Computed properties of Mn2Al (P-62m)

Mn2Al was derived from Mn2Ge (P-62m) by replacing Ge by Al.

VASP relaxed the cell in PBEsol, with PBE PAW potentials (Al, Mn_pv), a 500 eV cutoff, Gaussian smearing of 0.1 eV. That geometry also served for r2SCAN (GPAW) and SCAN+rVV10 (VASP).

Computing times, on virtual CPUs of a shared Intel Xeon server
Method | k-points | One run
PBEsol (VASP) | 6×6×10 | not given
r2SCAN (GPAW) | 6×6×10 | 3.6 min on 8 CPUs
SCAN+rVV10 (VASP) | 6×6×10 | not given
PBEsol+DMFT (w2dynamics) | 16×6×6 | not given
One run is the wall time to compute the 9-atom cell from scratch, at fixed geometry with those k-points, plus any analysis of its bands, orbitals and charges, which differs between methods. DMFT's k-points and times are for primitive cells, which can have fewer atoms, and one run covers its bands and all the iterations of its loop.

The cell's proportions changed by 45% as it relaxed. A machine-learned potential finds that this structure, once disturbed, distorts and gains at least 138 meV per atom. The formation energy's elemental references include antiferromagnetic fcc Mn. SCAN+rVV10 is the meta-GGA SCAN with nonlocal correlation for dispersion forces. The density of states is a broadened average over interpolated bands, and can be 20% or more from the value at the Fermi level itself. The spins were started parallel, and another order may lie lower.

data_Mn2Al
_symmetry_space_group_name_H-M 'P-62m'
_symmetry_Int_Tables_number 189
_cell_length_a 7.012
_cell_length_b 7.012
_cell_length_c 2.506
_cell_angle_alpha 90
_cell_angle_beta 90
_cell_angle_gamma 120
loop_
_atom_site_label
_atom_site_fract_x
_atom_site_fract_y
_atom_site_fract_z
Mn1 0 0.6433 0
Mn2 0 0.3083 0.5
Al1 0 0 0
Al2 0.3333 0.6667 0.5

In PBEsol it is unstable against its elements.

Formation energy (eV/atom): PBEsol gives 0.038
Spin moment per atom (μB): PBEsol gives 0.93, r2SCAN gives 1.82, SCAN+rVV10 gives 1.88
Volume per atom (Å³): PBEsol gives 11.86
Density of states at E_F (states/eV per atom): PBEsol gives 1.39, r2SCAN gives 0.73, SCAN+rVV10 gives 0.71

It has no band gap in PBEsol, and the states at the Fermi level are mainly Mn d. The machine-learned potential MACE-MPA-0 has no result, as it relaxes the crystal to another structure. Dynamical mean-field theory (PBEsol+DMFT in w2dynamics; U = 6 eV and J = 0.76 eV on Mn d) describes the paramagnet at 600 K. Such results depend on U and J. The paramagnet is a metal whose quasiparticles are damped, so its mass enhancement is rough. It has a mass enhancement of 3.8 and unscreened d moments of up to 1.8 μB.